Relaxed structures: MgZnSe2

In MgZnSe2, every Zn atom was replaced by Cu or Sn. Each began in the structure of MgZnSe2, and the atoms and the lattice relaxed within its symmetry.

MgSnSe2 (Pmn21), unstable to distortion according to a learned potential, relaxed in PBEsol (VASP) (doubtful: the cell's symmetry or starting geometry may have kept it from a lower structure):
{"group": "Pmn2_1", "cell": {"a": 4.507, "b": 8.655, "c": 5.858}, "sites": [["Mg", "2a", 0, 0.0777, 0.5361], ["Se", "2a", 0, 0.067, 0.0741], ["Se", "2a", 0, 0.3839, 0.5667], ["Sn", "2a", 0, 0.4063, 0.0625]]}

MgSnSe2 (Pmn21), held on the lattice of MgZnSe2, relaxed in PBEsol (VASP):
{"group": "Pmn2_1", "cell": {"a": 4.082, "b": 7.146, "c": 6.65}, "sites": [["Mg", "2a", 0, 0.2562, 0.4374], ["Se", "2a", 0, 0.5908, 0.705], ["Se", "2a", 0, 0.9063, 0.1614], ["Sn", "2a", 0, 0.2476, 0.9356]]}
